Relaxed structures: CsCaSbCl6

In CsCaSbCl6, every Cs atom was replaced by Na, K, Rb or Tl. Each began in the structure of CsCaSbCl6, and the atoms and the lattice relaxed within its symmetry.

CsCaSbCl6 (P312), relaxed in LDA (VASP):
{"group": "P312", "cell": {"a": 6.919, "c": 7.211}, "sites": [["Ca", "1d", "1/3", "2/3", 0.5], ["Cl", "6l", 0.3796, 0.0043, 0.712], ["Cs", "1a", 0, 0, 0], ["Sb", "1f", "2/3", "1/3", 0.5]]}

NaCaSbCl6 (P312), relaxed in r2SCAN (VASP):
{"group": "P312", "cell": {"a": 6.898, "c": 6.079}, "sites": [["Ca", "1d", "1/3", "2/3", 0.5], ["Cl", "6l", 0.3514, 0.0078, 0.7449], ["Na", "1a", 0, 0, 0], ["Sb", "1f", "2/3", "1/3", 0.5]]}

KCaSbCl6 (P312), relaxed in PBEsol (GPAW) (doubtful: two programs disagree under PBEsol):
{"group": "P312", "cell": {"a": 6.979, "c": 6.633}, "sites": [["Ca", "1d", "1/3", "2/3", 0.5], ["Cl", "6l", 0.3703, 0.0071, 0.7275], ["K", "1a", 0, 0, 0], ["Sb", "1f", "2/3", "1/3", 0.5]]}

KCaSbCl6 (P312), relaxed in r2SCAN (VASP) (doubtful: two programs disagree under PBEsol):
{"group": "P312", "cell": {"a": 7.035, "c": 6.654}, "sites": [["Ca", "1d", "1/3", "2/3", 0.5], ["Cl", "6l", 0.3702, 0.0082, 0.7276], ["K", "1a", 0, 0, 0], ["Sb", "1f", "2/3", "1/3", 0.5]]}

TlCaSbCl6 (P312), relaxed in PBEsol (GPAW):
{"group": "P312", "cell": {"a": 6.987, "c": 6.677}, "sites": [["Ca", "1d", "1/3", "2/3", 0.5], ["Cl", "6l", 0.3713, 0.0075, 0.7264], ["Sb", "1f", "2/3", "1/3", 0.5], ["Tl", "1a", 0, 0, 0]]}

TlCaSbCl6 (P312), relaxed in LDA (VASP) (doubtful: it relaxed to a cell whose proportions differ from the given one's by over 8%):
{"group": "P312", "cell": {"a": 6.922, "c": 6.329}, "sites": [["Ca", "1d", "1/3", "2/3", 0.5], ["Cl", "6l", 0.3749, 0.0047, 0.739], ["Sb", "1f", "2/3", "1/3", 0.5], ["Tl", "1a", 0, 0, 0]]}

TlCaSbCl6 (P312), held on the lattice of CsCaSbCl6, relaxed in HSE06 (VASP):
{"group": "P312", "cell": {"a": 7.109, "c": 7.661}, "sites": [["Ca", "1d", "1/3", "2/3", 0.5], ["Cl", "6l", 0.3717, 0.0111, 0.6978], ["Sb", "1f", "2/3", "1/3", 0.5], ["Tl", "1a", 0, 0, 0]]}

TlCaSbCl6 (P312), held on the lattice of CsCaSbCl6, relaxed in PBEsol (GPAW):
{"group": "P312", "cell": {"a": 7.019, "c": 7.487}, "sites": [["Ca", "1d", "1/3", "2/3", 0.5], ["Cl", "6l", 0.3656, 0.0089, 0.7018], ["Sb", "1f", "2/3", "1/3", 0.5], ["Tl", "1a", 0, 0, 0]]}

TlCaSbCl6 (P312), held on the lattice of CsCaSbCl6, relaxed in r2SCAN (VASP):
{"group": "P312", "cell": {"a": 7.066, "c": 7.642}, "sites": [["Ca", "1d", "1/3", "2/3", 0.5], ["Cl", "6l", 0.3666, 0.0098, 0.6991], ["Sb", "1f", "2/3", "1/3", 0.5], ["Tl", "1a", 0, 0, 0]]}
